Gd2AuGa6Si4 (R-3m)

The starting structure is that of Gd2AuAl6Si4 (R-3m), with Al replaced by Ga.

Method
VASP relaxed the atoms and the lattice in PBE+U, with PBE PAW potentials (Si, Ga_d, Gd, Au), a 520 eV cutoff, Gaussian smearing of 0.1 eV, U = 6 eV on Gd f and 7×7×7 k-points along the computed cell's own vectors. The spins are collinear and spin–orbit coupling is left out, so no moment has an orbital part. An atom's moment is the part within a sphere round it, so the atoms' moments needn't add up to the cell's. In a test, a search of spin orders like the one below ended with antiparallel spins for three in four known antiferromagnets, and with parallel ones for seven in eight ferromagnets.

Computing times, on virtual CPUs of a shared Intel Xeon server
Method | k-points | Work | Runs | Total CPU time
PBE+U (VASP) | 7×7×7 | 1 cell of 13 atoms, relaxed | 7 | 54 h
A total includes any relaxation, mostly from another method's geometry, and further runs for band edges, spin states, other properties or references, whose cells and meshes can differ.

The PBE+U formation energy is against the pure elements, each relaxed by the same method, and has no fitted corrections. In a test on known compounds, such values lay typically 0.05 eV per atom from measured enthalpies, and over 0.18 in one case of ten. It doesn't show whether the crystal is stable against other compounds.

Structure
The crystal is trigonal (R-3m). Its 13-atom cell in fractional coordinates:
a, b, c = 4.275, 4.275, 17.06 Å; α, β, γ = 90°, 97.2°, 120°
Si 0.4693 0.7346 0.204
Si 0.5307 0.2653 0.796
Si 0.273 0.1365 0.4094
Si 0.727 0.8635 0.5906
Ga 0.3733 0.1867 0.56
Ga 0.108 0.054 0.162
Ga 0.6267 0.8133 0.44
Ga 0.892 0.946 0.838
Ga 0.3679 0.684 0.0519
Ga 0.6321 0.316 0.9481
Gd 0.1297 0.5648 0.6945
Gd 0.8703 0.4352 0.3055
Au 0 0 0

Spin moments in μB, in the same order of atoms:
PBE+U: −0.01 −0.01 −0.02 −0.02 0.00 0.00 0.00 0.00 0.00 0.00 6.93 6.93 0.00

Results
Net spin moment of the 13-atom cell: PBE+U gives 14.45 μB
Formation energy: PBE+U gives −0.269 eV/atom
Volume: PBE+U gives 20.55 Å³ per atom

In PBE+U the state given has parallel spins, and no gap or one of under 0.1 eV. Its spins started with sizes of 7 μB on Gd. The crystal was first relaxed from a start with parallel spins, and two other patterns of signs were then tried at that geometry. The first state is the one given. The nearest other had antiparallel spins that cancel, and lay 2 meV per atom of Gd above it. So small a difference leaves the true order open. The relaxation kept the symmetry of the atoms and their starting spins. Any distortions of under 0.02 Å were then averaged out.